Relaxed structures: Zr2TiGeO8

One point defect at a time was put into Zr2TiGeO8: O interstitial; Zr interstitial. The perfect cell has 24 atoms. Its lattice was held, and the atoms relaxed.

Zr2TiGeO8 (I-4), relaxed in HSE06:
{"group": "I-4", "cell": {"a": 4.907, "c": 10.491}, "sites": [["Ge", "2b", 0, 0, 0.5], ["O", "8g", 0.1769, 0.2219, 0.1662], ["O", "8g", 0.1809, 0.7462, 0.5842], ["Ti", "2c", 0, 0.5, 0.25], ["Zr", "2a", 0, 0, 0], ["Zr", "2d", 0, 0.5, 0.75]]}

Zr2TiGeO8 (I-4), relaxed in r2SCAN+D3(BJ):
{"group": "I-4", "cell": {"a": 4.911, "c": 10.487}, "sites": [["Ge", "2a", 0, 0, 0], ["O", "8g", 0.1776, 0.2213, 0.6657], ["O", "8g", 0.1821, 0.7482, 0.0847], ["Ti", "2d", 0, 0.5, 0.75], ["Zr", "2b", 0, 0, 0.5], ["Zr", "2c", 0, 0.5, 0.25]]}

A neutral O interstitial in Zr2TiGeO8 (I-4), 24-atom cell, relaxed in HSE06:
25
Lattice="2.4535 2.4535 5.2454 2.4535 2.4535 -5.2454 -4.907 4.907 0" pbc="T T T"
O -1.157 6.426 -4.377
O 1.295 3.327 -4.326
Ti -2.347 4.91 -2.71
Ti 2.544 4.775 -2.555
O 1.637 3.406 -1.758
O -1.526 6.253 -1.792
O -0.962 8.73 -1.002
O 0.928 1.205 -0.904
O -0.856 3.466 -0.865
O 0.974 5.549 -0.783
O 0.528 6.876 -0.636
Zr -2.343 7.291 -0.055
Ge -4.855 4.884 0.004
Zr 2.48 7.256 0.002
Ge -0.117 4.497 0.309
O -1.247 5.716 0.851
O 1.353 3.846 0.978
O -1.268 8.193 1.639
O 1.401 1.515 1.701
O -1.186 3.381 1.699
O 1.49 6.417 1.765
Zr 2.502 4.802 2.625
Zr -2.418 4.957 2.582
O -0.792 6.069 3.401
O 0.823 3.797 3.5

A neutral O interstitial in Zr2TiGeO8 (I-4), 24-atom cell, relaxed in PBEsol:
25
Lattice="2.4544 2.4544 5.2292 2.4544 2.4544 -5.2292 -4.9089 4.9089 0" pbc="T T T"
O -1.146 6.423 -4.354
O 1.304 3.343 -4.295
Ti -2.349 4.896 -2.698
Ti 2.557 4.771 -2.569
O -1.529 6.252 -1.785
O 1.631 3.426 -1.736
O -0.971 8.743 -1.016
O 0.943 1.204 -0.917
O -0.869 3.476 -0.89
O 0.97 5.583 -0.781
O 0.467 6.914 -0.589
Zr -2.325 7.291 -0.054
Ge -4.852 4.888 0.007
Zr 2.462 7.255 -0.01
Ge -0.12 4.489 0.311
O -1.244 5.723 0.87
O 1.364 3.836 0.979
O -1.259 8.203 1.625
O 1.417 1.5 1.676
O -1.194 3.377 1.678
O 1.493 6.411 1.752
Zr 2.51 4.805 2.617
Zr -2.418 4.942 2.581
O -0.793 6.043 3.407
O 0.83 3.799 3.486

A neutral O interstitial in Zr2TiGeO8 (I-4), 24-atom cell, relaxed in r2SCAN:
25
Lattice="2.4601 2.4601 5.262 2.4601 2.4601 -5.262 -4.9201 4.9201 0" pbc="T T T"
O -1.162 6.444 -4.39
O 1.31 3.342 -4.336
Ti -2.353 4.915 -2.718
Ti 2.552 4.788 -2.578
O 1.639 3.421 -1.76
O -1.532 6.268 -1.797
O -0.965 8.761 -1.001
O 0.934 1.204 -0.907
O -0.863 3.486 -0.876
O 0.973 5.57 -0.793
O 0.5 6.913 -0.613
Zr -2.34 7.309 -0.053
Ge -4.865 4.899 0.005
Zr 2.48 7.275 -0.003
Ge -0.118 4.509 0.305
O -1.242 5.731 0.861
O 1.352 3.852 0.978
O -1.273 8.214 1.647
O 1.418 1.514 1.706
O -1.194 3.387 1.695
O 1.498 6.431 1.767
Zr 2.511 4.815 2.634
Zr -2.421 4.96 2.596
O -0.792 6.071 3.417
O 0.826 3.81 3.507

A neutral O interstitial in Zr2TiGeO8 (I-4), 24-atom cell, relaxed in r2SCAN+D3(BJ):
25
Lattice="2.4553 2.4553 5.2437 2.4553 2.4553 -5.2437 -4.9106 4.9106 0" pbc="T T T"
O -1.158 6.431 -4.371
O 1.31 3.338 -4.317
Ti -2.349 4.901 -2.707
Ti 2.549 4.777 -2.572
O -1.529 6.253 -1.788
O 1.635 3.417 -1.75
O -0.965 8.748 -1.003
O 0.935 1.199 -0.909
O -0.863 3.483 -0.879
O 0.967 5.566 -0.794
O 0.488 6.905 -0.599
Zr -2.334 7.294 -0.052
Ge -4.855 4.889 0.005
Zr 2.474 7.263 -0.005
Ge -0.117 4.501 0.303
O -1.237 5.72 0.864
O 1.351 3.844 0.974
O -1.267 8.199 1.638
O 1.417 1.509 1.694
O -1.193 3.379 1.685
O 1.495 6.416 1.759
Zr 2.508 4.805 2.624
Zr -2.417 4.946 2.589
O -0.791 6.054 3.412
O 0.825 3.803 3.494

A neutral Zr interstitial in Zr2TiGeO8 (I-4), 24-atom cell, spin-polarized, relaxed in HSE06:
25
Lattice="2.4535 2.4535 5.2454 2.4535 2.4535 -5.2454 -4.907 4.907 0" pbc="T T T"
O 1.518 3.524 -4.424
O -1.393 6.312 -4.325
Zr 0 2.454 -2.533
O -1.502 6.265 -1.764
O 1.558 3.541 -1.691
O 0.988 1.159 -1.064
O -0.988 3.748 -1.064
O 0.924 6.022 -1.014
O -0.924 8.699 -1.014
Ge -4.743 4.892 -0.12
Ge -0.164 4.922 -0.12
Ti 2.454 4.907 -0.093
Zr -2.42 7.234 -0.121
O 0.935 3.836 0.821
O -1.061 5.955 0.921
O -1.504 3.481 1.537
O 3.377 3.512 1.507
O -3.403 6.333 1.537
O 1.53 6.302 1.507
Zr 0 2.454 2.323
Ti 0 7.361 2.284
Zr -2.454 4.907 2.617
O -0.951 6.003 3.482
O 0.895 3.82 3.554
Zr -0.034 5.034 5.125

A neutral Zr interstitial in Zr2TiGeO8 (I-4), 24-atom cell, spin-polarized, relaxed in PBEsol (doubtful: a reported test of magnetic order or of stability may not show what is said of it):
25
Lattice="2.4544 2.4544 5.2292 2.4544 2.4544 -5.2292 -4.9089 4.9089 0" pbc="T T T"
O 1.479 3.501 -4.383
O -1.394 6.318 -4.277
Zr 0 2.454 -2.555
O 1.562 3.544 -1.664
O -1.499 6.235 -1.749
O 0.984 1.171 -1.078
O -0.984 3.738 -1.078
O 0.935 6.024 -1.02
O -0.935 8.703 -1.02
Ge -4.737 4.899 -0.116
Ge -0.172 4.918 -0.116
Ti 2.454 4.909 -0.13
Zr -2.42 7.228 -0.123
O 0.976 3.862 0.846
O -1.06 5.954 0.953
O -1.487 3.501 1.509
O 3.39 3.482 1.498
O -3.422 6.317 1.509
O 1.518 6.336 1.498
Zr 0 2.454 2.321
Ti 0 7.363 2.265
Zr -2.454 4.909 2.603
O -0.955 6.038 3.48
O 0.893 3.819 3.565
Zr -0.034 5.044 5.106

A neutral Zr interstitial in Zr2TiGeO8 (I-4), 24-atom cell, spin-polarized, relaxed in r2SCAN:
25
Lattice="2.4601 2.4601 5.262 2.4601 2.4601 -5.262 -4.9201 4.9201 0" pbc="T T T"
O 1.515 3.518 -4.442
O -1.395 6.336 -4.331
Zr 0 2.46 -2.547
O -1.506 6.28 -1.768
O 1.568 3.547 -1.698
O 0.992 1.16 -1.071
O -0.992 3.76 -1.071
O 0.927 6.026 -1.013
O -0.927 8.734 -1.013
Ge -4.745 4.906 -0.12
Ge -0.175 4.934 -0.12
Ti 2.46 4.92 -0.101
Zr -2.425 7.251 -0.121
O 0.945 3.862 0.82
O -1.066 5.965 0.931
O -1.505 3.49 1.539
O 3.389 3.511 1.518
O 1.531 6.329 1.518
O -3.415 6.35 1.539
Zr 0 2.46 2.332
Ti 0 7.38 2.291
Zr -2.46 4.92 2.622
O -0.954 6.02 3.494
O 0.892 3.833 3.564
Zr -0.035 5.05 5.141

A neutral Zr interstitial in Zr2TiGeO8 (I-4), 24-atom cell, spin-polarized, relaxed in r2SCAN+D3(BJ):
25
Lattice="2.4553 2.4553 5.2437 2.4553 2.4553 -5.2437 -4.9106 4.9106 0" pbc="T T T"
O 1.513 3.512 -4.423
O -1.393 6.324 -4.311
Zr 0 2.455 -2.541
O -1.5 6.265 -1.758
O 1.562 3.54 -1.688
O 0.993 1.153 -1.073
O -0.993 3.757 -1.073
O 0.927 6.014 -1.015
O -0.927 8.717 -1.015
Ge -4.736 4.895 -0.121
Ge -0.175 4.926 -0.121
Ti 2.455 4.911 -0.098
Zr -2.42 7.236 -0.12
O 0.942 3.854 0.821
O -1.062 5.953 0.933
O -1.5 3.485 1.53
O 3.385 3.504 1.508
O -3.41 6.337 1.53
O 1.526 6.317 1.508
Zr 0 2.455 2.326
Ti 0 7.366 2.288
Zr -2.455 4.911 2.611
O -0.955 6.012 3.486
O 0.893 3.826 3.556
Zr -0.035 5.04 5.124
